Crystal record: Li3LaPSb (P3m1)

Li3LaPSb was modelled from Li3LaPAs (P3m1; itself made from Li3LaP2 by substitution) by replacing As by Sb.

How was it computed?
PBE: plane-wave DFT (VASP), gave the structure
G0W0@PBE: many-body GW (ABINIT), at the PBE geometry
SevenNet-0: machine-learned potential, relaxed for itself

Computing times, on virtual CPUs of a shared server
Method | k-points | One run
PBE (VASP) | 6×6×4 | not given
HSE06 (PySCF) | 4×4×2 | 43 min on 1 CPU
G0W0@PBE (ABINIT) | 3×3×2 | not given
SevenNet-0 | n/a | under 1 s on 1 CPU
One run is the wall time to compute the 6-atom cell from scratch, at fixed geometry with those k-points, plus any analysis of its bands, orbitals and charges, which differs between methods.

The G0W0@PBE k-mesh misses a band edge, which was reached by a step of 0.31 eV along the PBE bands. The formation energy's elemental references include orthorhombic P.

Where are the atoms?
data_Li3LaPSb
_symmetry_space_group_name_H-M 'P3m1'
_symmetry_Int_Tables_number 156
_cell_length_a 4.441
_cell_length_b 4.441
_cell_length_c 7.188
_cell_angle_alpha 90
_cell_angle_beta 90
_cell_angle_gamma 120
loop_
_atom_site_label
_atom_site_fract_x
_atom_site_fract_y
_atom_site_fract_z
Li1 0 0 0.5161
Li2 0.6667 0.3333 0.3475
Li3 0.3333 0.6667 0.6182
P1 0.3333 0.6667 0.2544
Sb1 0.6667 0.3333 0.7398
La1 0 0 0.0241

What is known of its stability?
At 0 K, PBE finds no imaginary vibration at the zone centre.

What does the calculation predict?
Property | PBE | G0W0@PBE | SevenNet-0
Band gap (eV) | 0.35 | 0.55 | n/a
Formation energy (eV/atom) | −0.933 | n/a | −0.924
Volume per atom (Å³) | 20.47 | n/a | 20.65
Bulk modulus (GPa) | 47 | n/a | 50
Harmonic-mean electron mass (m_e) | 0.354 | n/a | n/a

In PBE the gap is indirect; the valence edge is mainly Sb p and La f; the conduction edge is mainly La d.